Relaxed structures: Y2O3

In Y2O3, one Y atom in 16 (site 2 of 2) was replaced by Gd, Lu or W. All runs used one cell of 40 atoms, in which the atoms and the lattice relaxed.

Y2O3 (Ia-3), relaxed in PBEsol:
{"group": "Ia-3", "cell": {"a": 10.544}, "sites": [["O", "48e", 0.1093, 0.1515, 0.6202], ["Y", "8b", 0.25, 0.25, 0.25], ["Y", "24d", 0, 0.25, 0.4672]]}

Gd substituting for Y (site 2 of 2) in Y2O3 (Ia-3), 1 in 16, spin-polarized, relaxed in PBEsol:
{"group": "C2", "cell": {"a": 14.916, "b": 10.557, "c": 10.553, "beta": 134.96}, "sites": [["Gd", "2a", 0, 0.5319, 0], ["O", "4c", 0.1092, 0.6201, 0.7077], ["O", "4c", 0.1093, 0.1202, 0.511], ["O", "4c", 0.1094, 0.88, 0.011], ["O", "4c", 0.1108, 0.3782, 0.2108], ["O", "4c", 0.1195, 0.8487, 0.4791], ["O", "4c", 0.1201, 0.3488, 0.7607], ["O", "4c", 0.1203, 0.1517, 0.9799], ["O", "4c", 0.1213, 0.6521, 0.2637], ["O", "4c", 0.1512, 0.1087, 0.281], ["O", "4c", 0.1513, 0.3907, 0.5217], ["O", "4c", 0.1519, 0.8907, 0.7816], ["O", "4c", 0.1529, 0.611, 0.0222], ["Y", "2a", 0, 0.0329, 0], ["Y", "2b", 0, 0.4673, 0.5], ["Y", "2b", 0, 0.9672, 0.5], ["Y", "4c", 0.0326, 0.2494, 0.2832], ["Y", "4c", 0.0331, 0.7505, 0.7829], ["Y", "4c", 0.2494, 0.7493, 0.7489], ["Y", "4c", 0.2495, 0.9997, 0.5318], ["Y", "4c", 0.2497, 0.2505, 0.7495], ["Y", "4c", 0.2498, 0.0001, 0.0329]]}

Gd substituting for Y (site 2 of 2) in Y2O3 (Ia-3), 1 in 16, spin-polarized, relaxed in r2SCAN:
{"group": "C2", "cell": {"a": 15.011, "b": 10.625, "c": 10.62, "beta": 134.96}, "sites": [["Gd", "2a", 0, 0.5318, 0], ["O", "4c", 0.1091, 0.62, 0.7074], ["O", "4c", 0.1092, 0.1201, 0.5111], ["O", "4c", 0.1093, 0.8801, 0.0111], ["O", "4c", 0.1108, 0.3781, 0.2106], ["O", "4c", 0.1194, 0.8486, 0.4789], ["O", "4c", 0.12, 0.3487, 0.7607], ["O", "4c", 0.1202, 0.1519, 0.9797], ["O", "4c", 0.1213, 0.6523, 0.264], ["O", "4c", 0.1514, 0.1086, 0.2813], ["O", "4c", 0.1515, 0.3907, 0.5218], ["O", "4c", 0.1521, 0.8908, 0.7819], ["O", "4c", 0.1532, 0.6111, 0.0223], ["Y", "2a", 0, 0.0327, 0], ["Y", "2b", 0, 0.4675, 0.5], ["Y", "2b", 0, 0.9674, 0.5], ["Y", "4c", 0.0325, 0.2494, 0.283], ["Y", "4c", 0.0329, 0.7505, 0.7827], ["Y", "4c", 0.2494, 0.7493, 0.7489], ["Y", "4c", 0.2494, 0.9996, 0.5315], ["Y", "4c", 0.2496, 0.2505, 0.7494], ["Y", "4c", 0.2498, 0.0001, 0.0327]]}

Gd substituting for Y (site 2 of 2) in Y2O3 (Ia-3), 1 in 16, spin-polarized, relaxed in HSEsol:
{"group": "C2", "cell": {"a": 14.871, "b": 10.526, "c": 10.522, "beta": 134.95}, "sites": [["Gd", "2a", 0, 0.5319, 0], ["O", "4c", 0.1093, 0.6199, 0.7078], ["O", "4c", 0.1095, 0.12, 0.5112], ["O", "4c", 0.1096, 0.8802, 0.0112], ["O", "4c", 0.1112, 0.3781, 0.2114], ["O", "4c", 0.1192, 0.8487, 0.4791], ["O", "4c", 0.1199, 0.3489, 0.7604], ["O", "4c", 0.1201, 0.1517, 0.9799], ["O", "4c", 0.1214, 0.6522, 0.2639], ["O", "4c", 0.1512, 0.1088, 0.2812], ["O", "4c", 0.1513, 0.3905, 0.5215], ["O", "4c", 0.152, 0.8906, 0.7819], ["O", "4c", 0.1531, 0.6114, 0.0221], ["Y", "2a", 0, 0.0329, 0], ["Y", "2b", 0, 0.4673, 0.5], ["Y", "2b", 0, 0.9671, 0.5], ["Y", "4c", 0.0327, 0.2493, 0.2832], ["Y", "4c", 0.0332, 0.7506, 0.7829], ["Y", "4c", 0.2493, 0.7492, 0.7488], ["Y", "4c", 0.2494, 0.9996, 0.5316], ["Y", "4c", 0.2496, 0.2505, 0.7494], ["Y", "4c", 0.2498, 0.0001, 0.0329]]}

Gd substituting for Y (site 2 of 2) in Y2O3 (Ia-3), 1 in 16, spin-polarized, relaxed in HSE06:
{"group": "C2", "cell": {"a": 14.98, "b": 10.603, "c": 10.599, "beta": 134.95}, "sites": [["Gd", "2a", 0, 0.532, 0], ["O", "4c", 0.1093, 0.6198, 0.7076], ["O", "4c", 0.1094, 0.1199, 0.5112], ["O", "4c", 0.1095, 0.8803, 0.0113], ["O", "4c", 0.1112, 0.3781, 0.2112], ["O", "4c", 0.1191, 0.8486, 0.4789], ["O", "4c", 0.1198, 0.3488, 0.7603], ["O", "4c", 0.12, 0.1519, 0.9798], ["O", "4c", 0.1213, 0.6523, 0.2639], ["O", "4c", 0.1513, 0.1087, 0.2814], ["O", "4c", 0.1514, 0.3905, 0.5216], ["O", "4c", 0.1522, 0.8906, 0.7821], ["O", "4c", 0.1533, 0.6114, 0.0221], ["Y", "2a", 0, 0.0329, 0], ["Y", "2b", 0, 0.4673, 0.5], ["Y", "2b", 0, 0.9671, 0.5], ["Y", "4c", 0.0327, 0.2493, 0.2833], ["Y", "4c", 0.0332, 0.7506, 0.7829], ["Y", "4c", 0.2493, 0.7492, 0.7488], ["Y", "4c", 0.2493, 0.9996, 0.5316], ["Y", "4c", 0.2496, 0.2505, 0.7494], ["Y", "4c", 0.2498, 0.0001, 0.0329]]}

Lu substituting for Y (site 2 of 2) in Y2O3 (Ia-3), 1 in 16, relaxed in PBEsol:
{"group": "C2", "cell": {"a": 14.881, "b": 10.528, "c": 10.528, "beta": 134.95}, "sites": [["Lu", "2b", 0, 0.2835, 0.5], ["O", "4c", 0.0967, 0.1317, 0.4894], ["O", "4c", 0.0987, 0.8703, 0.9892], ["O", "4c", 0.0987, 0.6296, 0.7079], ["O", "4c", 0.0988, 0.3703, 0.2081], ["O", "4c", 0.1284, 0.3572, 0.7778], ["O", "4c", 0.1297, 0.8601, 0.478], ["O", "4c", 0.1299, 0.1407, 0.979], ["O", "4c", 0.13, 0.6407, 0.2818], ["O", "4c", 0.1392, 0.4009, 0.52], ["O", "4c", 0.1406, 0.5981, 0.0202], ["O", "4c", 0.141, 0.0983, 0.2621], ["O", "4c", 0.1412, 0.9011, 0.7614], ["Y", "2a", 0, 0.2174, 0], ["Y", "2a", 0, 0.7172, 0], ["Y", "2b", 0, 0.7826, 0.5], ["Y", "4c", 0.0001, 0.4995, 0.7495], ["Y", "4c", 0.0007, 0.0009, 0.75], ["Y", "4c", 0.2168, 0.2504, 0.4674], ["Y", "4c", 0.2177, 0.7498, 0.9681], ["Y", "4c", 0.2494, 0.0007, 0.7167], ["Y", "4c", 0.2497, 0.4995, 0.7819]]}

Lu substituting for Y (site 2 of 2) in Y2O3 (Ia-3), 1 in 16, relaxed in r2SCAN:
{"group": "C2", "cell": {"a": 14.973, "b": 10.593, "c": 10.593, "beta": 134.95}, "sites": [["Lu", "2b", 0, 0.2833, 0.5], ["O", "4c", 0.0964, 0.132, 0.4893], ["O", "4c", 0.0985, 0.6297, 0.7077], ["O", "4c", 0.0985, 0.8702, 0.9892], ["O", "4c", 0.0986, 0.3702, 0.2078], ["O", "4c", 0.1284, 0.3569, 0.7777], ["O", "4c", 0.1298, 0.8601, 0.4779], ["O", "4c", 0.13, 0.1408, 0.979], ["O", "4c", 0.1302, 0.6408, 0.2821], ["O", "4c", 0.139, 0.401, 0.5201], ["O", "4c", 0.1406, 0.5979, 0.0203], ["O", "4c", 0.1411, 0.0981, 0.2622], ["O", "4c", 0.1413, 0.9013, 0.7615], ["Y", "2a", 0, 0.2176, 0], ["Y", "2a", 0, 0.7174, 0], ["Y", "2b", 0, 0.7824, 0.5], ["Y", "4c", 0.0001, 0.4994, 0.7495], ["Y", "4c", 0.0008, 0.0009, 0.75], ["Y", "4c", 0.2169, 0.2505, 0.4676], ["Y", "4c", 0.218, 0.7498, 0.9684], ["Y", "4c", 0.2494, 0.0008, 0.7168], ["Y", "4c", 0.2496, 0.4994, 0.7816]]}

Lu substituting for Y (site 2 of 2) in Y2O3 (Ia-3), 1 in 16, relaxed in HSEsol:
{"group": "C2", "cell": {"a": 14.838, "b": 10.497, "c": 10.497, "beta": 134.96}, "sites": [["Lu", "2b", 0, 0.2835, 0.5], ["O", "4c", 0.0969, 0.1317, 0.4892], ["O", "4c", 0.0986, 0.8701, 0.989], ["O", "4c", 0.0987, 0.6298, 0.7081], ["O", "4c", 0.0987, 0.3701, 0.2082], ["O", "4c", 0.1288, 0.3576, 0.7784], ["O", "4c", 0.1299, 0.8602, 0.4782], ["O", "4c", 0.1301, 0.1405, 0.9791], ["O", "4c", 0.1302, 0.6405, 0.2819], ["O", "4c", 0.1391, 0.401, 0.5201], ["O", "4c", 0.1404, 0.5981, 0.0202], ["O", "4c", 0.1408, 0.0983, 0.2616], ["O", "4c", 0.141, 0.9012, 0.761], ["Y", "2a", 0, 0.2174, 0], ["Y", "2a", 0, 0.7172, 0], ["Y", "2b", 0, 0.7826, 0.5], ["Y", "4c", 0.0001, 0.4995, 0.7496], ["Y", "4c", 0.0006, 0.0008, 0.75], ["Y", "4c", 0.2168, 0.2504, 0.4674], ["Y", "4c", 0.2177, 0.7498, 0.968], ["Y", "4c", 0.2495, 0.0006, 0.7167], ["Y", "4c", 0.2497, 0.4995, 0.782]]}

Lu substituting for Y (site 2 of 2) in Y2O3 (Ia-3), 1 in 16, relaxed in HSE06:
{"group": "C2", "cell": {"a": 14.948, "b": 10.574, "c": 10.574, "beta": 134.96}, "sites": [["Lu", "2b", 0, 0.2834, 0.5], ["O", "4c", 0.0969, 0.1317, 0.4891], ["O", "4c", 0.0985, 0.6299, 0.7079], ["O", "4c", 0.0985, 0.87, 0.989], ["O", "4c", 0.0985, 0.37, 0.208], ["O", "4c", 0.1289, 0.3576, 0.7788], ["O", "4c", 0.13, 0.8601, 0.4782], ["O", "4c", 0.1302, 0.1406, 0.979], ["O", "4c", 0.1303, 0.6406, 0.2821], ["O", "4c", 0.1393, 0.4012, 0.5202], ["O", "4c", 0.1405, 0.598, 0.0204], ["O", "4c", 0.1408, 0.0982, 0.2615], ["O", "4c", 0.141, 0.9013, 0.761], ["Y", "2a", 0, 0.2173, 0], ["Y", "2a", 0, 0.7171, 0], ["Y", "2b", 0, 0.7827, 0.5], ["Y", "4c", 0.0001, 0.4996, 0.7496], ["Y", "4c", 0.0006, 0.0007, 0.75], ["Y", "4c", 0.2168, 0.2504, 0.4673], ["Y", "4c", 0.2176, 0.7498, 0.9679], ["Y", "4c", 0.2495, 0.0006, 0.7167], ["Y", "4c", 0.2497, 0.4995, 0.782]]}

W substituting for Y (site 2 of 2) in Y2O3 (Ia-3), 1 in 16, spin-polarized, relaxed in PBEsol:
{"group": "C2", "cell": {"a": 14.793, "b": 10.46, "c": 10.486, "beta": 134.6}, "sites": [["O", "4c", 0.1084, 0.8783, 0.7097], ["O", "4c", 0.1087, 0.6108, 0.0185], ["O", "4c", 0.1093, 0.1215, 0.2075], ["O", "4c", 0.1097, 0.3799, 0.5092], ["O", "4c", 0.115, 0.3528, 0.9813], ["O", "4c", 0.1204, 0.8503, 0.2627], ["O", "4c", 0.1212, 0.6541, 0.4821], ["O", "4c", 0.1221, 0.1532, 0.765], ["O", "4c", 0.1472, 0.1105, 0.5163], ["O", "4c", 0.1497, 0.4017, 0.273], ["O", "4c", 0.1516, 0.886, 0.0226], ["O", "4c", 0.1518, 0.6075, 0.7831], ["W", "2a", 0, 0.4639, 0], ["Y", "2a", 0, 0.9675, 0], ["Y", "2b", 0, 0.031, 0.5], ["Y", "2b", 0, 0.5329, 0.5], ["Y", "4c", 0.0314, 0.2528, 0.279], ["Y", "4c", 0.0318, 0.7442, 0.7862], ["Y", "4c", 0.2483, 0.7466, 0.2523], ["Y", "4c", 0.2489, 0.2516, 0.2488], ["Y", "4c", 0.2492, 0.5019, 0.5303], ["Y", "4c", 0.2494, 0.9985, 0.9656]]}

W substituting for Y (site 2 of 2) in Y2O3 (Ia-3), 1 in 16, spin-polarized, relaxed in r2SCAN:
{"group": "C2", "cell": {"a": 14.899, "b": 10.525, "c": 10.564, "beta": 134.65}, "sites": [["O", "4c", 0.1085, 0.6113, 0.0164], ["O", "4c", 0.1087, 0.8789, 0.7092], ["O", "4c", 0.1091, 0.1215, 0.2073], ["O", "4c", 0.1097, 0.38, 0.51], ["O", "4c", 0.1154, 0.3515, 0.9815], ["O", "4c", 0.12, 0.8495, 0.262], ["O", "4c", 0.1209, 0.6541, 0.4813], ["O", "4c", 0.1219, 0.1533, 0.7648], ["O", "4c", 0.1479, 0.1103, 0.517], ["O", "4c", 0.1505, 0.4011, 0.2755], ["O", "4c", 0.1518, 0.8865, 0.0226], ["O", "4c", 0.1522, 0.6077, 0.7831], ["W", "2a", 0, 0.4634, 0], ["Y", "2a", 0, 0.9677, 0], ["Y", "2b", 0, 0.0314, 0.5], ["Y", "2b", 0, 0.5329, 0.5], ["Y", "4c", 0.0315, 0.2528, 0.2794], ["Y", "4c", 0.032, 0.745, 0.7856], ["Y", "4c", 0.2482, 0.7466, 0.2515], ["Y", "4c", 0.2489, 0.2519, 0.2491], ["Y", "4c", 0.2496, 0.5017, 0.5311], ["Y", "4c", 0.2499, 0.9986, 0.9663]]}

W substituting for Y (site 2 of 2) in Y2O3 (Ia-3), 1 in 16, spin-polarized, relaxed in HSEsol:
{"group": "C2", "cell": {"a": 14.758, "b": 10.426, "c": 10.471, "beta": 134.68}, "sites": [["O", "4c", 0.1079, 0.6113, 0.015], ["O", "4c", 0.109, 0.8791, 0.7096], ["O", "4c", 0.1093, 0.1214, 0.2077], ["O", "4c", 0.1102, 0.3799, 0.5106], ["O", "4c", 0.1151, 0.3514, 0.9817], ["O", "4c", 0.1198, 0.8497, 0.2615], ["O", "4c", 0.1208, 0.654, 0.4814], ["O", "4c", 0.1219, 0.153, 0.7644], ["O", "4c", 0.1479, 0.1106, 0.5169], ["O", "4c", 0.1501, 0.4009, 0.2758], ["O", "4c", 0.1518, 0.8863, 0.0224], ["O", "4c", 0.1522, 0.6081, 0.7829], ["W", "2a", 0, 0.4628, 0], ["Y", "2a", 0, 0.9675, 0], ["Y", "2b", 0, 0.0317, 0.5], ["Y", "2b", 0, 0.5331, 0.5], ["Y", "4c", 0.0317, 0.2529, 0.2799], ["Y", "4c", 0.0322, 0.7452, 0.7856], ["Y", "4c", 0.2479, 0.7464, 0.2511], ["Y", "4c", 0.2487, 0.252, 0.2491], ["Y", "4c", 0.2497, 0.5017, 0.5315], ["Y", "4c", 0.2499, 0.4986, 0.0337]]}

W substituting for Y (site 2 of 2) in Y2O3 (Ia-3), 1 in 16, spin-polarized, relaxed in HSE06:
{"group": "C2", "cell": {"a": 14.868, "b": 10.504, "c": 10.552, "beta": 134.7}, "sites": [["O", "4c", 0.1077, 0.6113, 0.0142], ["O", "4c", 0.1091, 0.1213, 0.2076], ["O", "4c", 0.1092, 0.8794, 0.7094], ["O", "4c", 0.1101, 0.3801, 0.5107], ["O", "4c", 0.1152, 0.3508, 0.9816], ["O", "4c", 0.1197, 0.8493, 0.2613], ["O", "4c", 0.1208, 0.654, 0.4812], ["O", "4c", 0.1219, 0.1532, 0.7644], ["O", "4c", 0.1482, 0.1105, 0.5172], ["O", "4c", 0.1505, 0.4006, 0.2768], ["O", "4c", 0.1519, 0.8865, 0.0224], ["O", "4c", 0.1523, 0.6082, 0.7831], ["W", "2a", 0, 0.4624, 0], ["Y", "2a", 0, 0.9675, 0], ["Y", "2b", 0, 0.0319, 0.5], ["Y", "2b", 0, 0.5331, 0.5], ["Y", "4c", 0.0318, 0.2528, 0.2801], ["Y", "4c", 0.0323, 0.7456, 0.7853], ["Y", "4c", 0.2479, 0.7465, 0.2508], ["Y", "4c", 0.2486, 0.252, 0.2492], ["Y", "4c", 0.2496, 0.4987, 0.0336], ["Y", "4c", 0.2497, 0.5016, 0.5317]]}
